Relaxed structures: LaGeNO2

In LaGeNO2, every La atom was replaced by Sc, Y or Lu. Each began in the structure of LaGeNO2, and the atoms and the lattice relaxed within its symmetry.

LaGeNO2 (Imma), relaxed in r2SCAN (VASP):
{"group": "Imma", "cell": {"a": 5.493, "b": 7.552, "c": 5.583}, "sites": [["Ge", "4b", 0, 0, 0.5], ["La", "4e", 0, 0.25, 0.0033], ["N", "4e", 0, 0.25, 0.4403], ["O", "8g", 0.25, 0.0293, 0.75]]}

LaGeNO2 (Imma), relaxed in BEEF-vdW (VASP):
{"group": "Imma", "cell": {"a": 5.574, "b": 7.593, "c": 5.691}, "sites": [["Ge", "4b", 0, 0, 0.5], ["La", "4e", 0, 0.25, 0.0036], ["N", "4e", 0, 0.25, 0.4311], ["O", "8g", 0.25, 0.0344, 0.75]]}

ScGeNO2 (Imma), unstable to distortion according to a learned potential, relaxed in BEEF-vdW (VASP):
{"group": "Imma", "cell": {"a": 5.292, "b": 7.449, "c": 5.295}, "sites": [["Ge", "4b", 0, 0, 0.5], ["N", "4e", 0, 0.25, 0.3771], ["O", "8g", 0.25, 0.0707, 0.75], ["Sc", "4e", 0, 0.25, 0.9813]]}

YGeNO2 (Imma), unstable to distortion according to a learned potential, relaxed in BEEF-vdW (VASP):
{"group": "Imma", "cell": {"a": 5.389, "b": 7.481, "c": 5.544}, "sites": [["Ge", "4b", 0, 0, 0.5], ["N", "4e", 0, 0.25, 0.4039], ["O", "8g", 0.25, 0.0549, 0.75], ["Y", "4e", 0, 0.25, 0.9932]]}

LuGeNO2 (Imma), unstable to distortion according to a learned potential, relaxed in BEEF-vdW (VASP):
{"group": "Imma", "cell": {"a": 5.36, "b": 7.477, "c": 5.496}, "sites": [["Ge", "4b", 0, 0, 0.5], ["Lu", "4e", 0, 0.25, 0.9874], ["N", "4e", 0, 0.25, 0.3966], ["O", "8g", 0.25, 0.0602, 0.75]]}

LuGeNO2 (Imma), held on the lattice of LaGeNO2, relaxed in r2SCAN (VASP):
{"group": "Imma", "cell": {"a": 5.493, "b": 7.553, "c": 5.583}, "sites": [["Ge", "4b", 0, 0, 0.5], ["Lu", "4e", 0, 0.25, 0.9834], ["N", "4e", 0, 0.25, 0.3952], ["O", "8g", 0.25, 0.0608, 0.75]]}

LuGeNO2 (Imma), held on the lattice of LaGeNO2, relaxed in BEEF-vdW (VASP):
{"group": "Imma", "cell": {"a": 5.574, "b": 7.593, "c": 5.69}, "sites": [["Ge", "4b", 0, 0, 0.5], ["Lu", "4e", 0, 0.25, 0.981], ["N", "4e", 0, 0.25, 0.3895], ["O", "8g", 0.25, 0.0639, 0.75]]}
